Relaxed structures: KNaI2

In KNaI2, one I atom in 14 was replaced by Cl, Br or Te. All runs used one cell of 28 atoms, in which the atoms and the lattice relaxed.

Cl substituting for I in KNaI2 (R-3m), 1 in 14, relaxed in PBEsol (VASP):
{"group": "R3", "cell": {"a": 12.395, "c": 23.243}, "sites": [["Cl", "3a", 0, 0, 0.686], ["I", "3a", 0, 0, 0.1699], ["I", "9b", 0.0412, 0.2354, 0.8375], ["I", "9b", 0.0514, 0.2405, 0.3531], ["I", "9b", 0.1397, 0.7109, 0.1702], ["I", "9b", 0.1429, 0.7177, 0.6873], ["K", "3a", 0, 0, 0.9299], ["K", "9b", 0.0433, 0.2239, 0.599], ["K", "9b", 0.1442, 0.7179, 0.9279], ["Na", "3a", 0, 0, 0.429], ["Na", "9b", 0.0505, 0.2415, 0.096], ["Na", "9b", 0.1561, 0.7079, 0.424]]}

Br substituting for I in KNaI2 (R-3m), 1 in 14, relaxed in PBEsol (VASP):
{"group": "R3", "cell": {"a": 12.428, "c": 23.314}, "sites": [["Br", "3a", 0, 0, 0.3137], ["I", "3a", 0, 0, 0.8299], ["I", "9b", 0.0453, 0.8073, 0.4965], ["I", "9b", 0.0498, 0.8096, 0.9796], ["I", "9b", 0.1403, 0.4301, 0.8293], ["I", "9b", 0.1437, 0.4271, 0.3135], ["K", "3a", 0, 0, 0.0706], ["K", "9b", 0.0498, 0.8103, 0.7385], ["K", "9b", 0.1489, 0.4373, 0.0692], ["Na", "3a", 0, 0, 0.5713], ["Na", "9b", 0.0437, 0.8171, 0.2406], ["Na", "9b", 0.1427, 0.4264, 0.571]]}

Te substituting for I in KNaI2 (R-3m), 1 in 14, spin-polarized, relaxed in PBEsol (VASP):
{"group": "R3", "cell": {"a": 12.613, "c": 22.991}, "sites": [["I", "3a", 0, 0, 0.8299], ["I", "9b", 0.0422, 0.8101, 0.98], ["I", "9b", 0.0484, 0.8131, 0.4942], ["I", "9b", 0.1445, 0.4316, 0.8321], ["I", "9b", 0.1447, 0.4339, 0.3138], ["K", "3a", 0, 0, 0.0733], ["K", "9b", 0.0476, 0.8089, 0.7394], ["K", "9b", 0.141, 0.4248, 0.0681], ["Na", "3a", 0, 0, 0.5707], ["Na", "9b", 0.0496, 0.8027, 0.2413], ["Na", "9b", 0.1411, 0.4278, 0.5712], ["Te", "3a", 0, 0, 0.3059]]}
